Relaxed structures: KLaSn2O6

In KLaSn2O6, a fraction x of the K atoms was replaced by Na. Every composition used one cell of 20 atoms with 2 of these sites, and the atoms and the lattice relaxed.

NaLaSn2O6 (Amm2), relaxed in PBE (VASP):
{"group": "Amm2", "cell": {"a": 8.257, "b": 5.748, "c": 5.749}, "sites": [["La", "2b", 0.5, 0, 0.9961], ["Na", "2a", 0, 0, 0.9972], ["O", "2a", 0, 0, 0.495], ["O", "2b", 0.5, 0, 0.4959], ["O", "8f", 0.2819, 0.25, 0.2459], ["Sn", "4c", 0.2447, 0, 0.496]]}
